Relaxed structures: Ru2NiAl3

In Ru2NiAl3, a fraction x of the Al atoms was replaced by Ga. Every composition used one cell of 12 atoms with 6 of these sites, and the atoms and the lattice relaxed.

Ru4Ni2Al5Ga (I4/mmm), relaxed in r2SCAN (our DFT code):
{"group": "I4/mmm", "cell": {"a": 4.215, "c": 17.368}, "sites": [["Al", "2a", 0, 0, 0], ["Al", "4e", 0, 0, 0.1675], ["Al", "4e", 0, 0, 0.3319], ["Ga", "2b", 0, 0, 0.5], ["Ni", "4d", 0, 0.5, 0.25], ["Ru", "8g", 0, 0.5, 0.0872]]}

Ru4Ni2Al3Ga3 (I4/mmm), relaxed in OFR2 (VASP):
{"group": "I4/mmm", "cell": {"a": 4.215, "c": 17.292}, "sites": [["Al", "2a", 0, 0, 0], ["Al", "4e", 0, 0, 0.3322], ["Ga", "2b", 0, 0, 0.5], ["Ga", "4e", 0, 0, 0.1696], ["Ni", "4d", 0, 0.5, 0.25], ["Ru", "8g", 0, 0.5, 0.0874]]}

Ru4Ni2Al3Ga3 (I4/mmm), relaxed in r2SCAN (our DFT code):
{"group": "I4/mmm", "cell": {"a": 4.228, "c": 17.335}, "sites": [["Al", "2a", 0, 0, 0], ["Al", "4e", 0, 0, 0.3326], ["Ga", "2b", 0, 0, 0.5], ["Ga", "4e", 0, 0, 0.1693], ["Ni", "4d", 0, 0.5, 0.25], ["Ru", "8g", 0, 0.5, 0.0874]]}

Ru4Ni2Al3Ga3 (I4/mmm), relaxed in HSE06 (our DFT code):
{"group": "I4/mmm", "cell": {"a": 4.234, "c": 17.249}, "sites": [["Al", "2a", 0, 0, 0], ["Al", "4e", 0, 0, 0.3343], ["Ga", "2b", 0, 0, 0.5], ["Ga", "4e", 0, 0, 0.1678], ["Ni", "4d", 0, 0.5, 0.25], ["Ru", "8g", 0, 0.5, 0.0874]]}

Ru4Ni2AlGa5 (I4mm), relaxed in r2SCAN (our DFT code):
{"group": "I4mm", "cell": {"a": 4.239, "c": 17.338}, "sites": [["Al", "2a", 0, 0, 0.5828], ["Ga", "2a", 0, 0, 0.0807], ["Ga", "2a", 0, 0, 0.2499], ["Ga", "2a", 0, 0, 0.4195], ["Ga", "2a", 0, 0, 0.7493], ["Ga", "2a", 0, 0, 0.9188], ["Ni", "4b", 0, 0.5, 0.4996], ["Ru", "4b", 0, 0.5, 0.1623], ["Ru", "4b", 0, 0.5, 0.3376]]}

Ru2NiGa3 (P4/mmm), relaxed in OFR2 (VASP):
{"group": "P4/mmm", "cell": {"a": 2.99, "c": 8.641}, "sites": [["Ga", "1d", 0.5, 0.5, 0.5], ["Ga", "2h", 0.5, 0.5, 0.1612], ["Ni", "1a", 0, 0, 0], ["Ru", "2g", 0, 0, 0.3245]]}

Ru2NiGa3 (P4/mmm), relaxed in r2SCAN (our DFT code):
{"group": "P4/mmm", "cell": {"a": 3.002, "c": 8.668}, "sites": [["Ga", "1d", 0.5, 0.5, 0.5], ["Ga", "2h", 0.5, 0.5, 0.1621], ["Ni", "1a", 0, 0, 0], ["Ru", "2g", 0, 0, 0.3245]]}
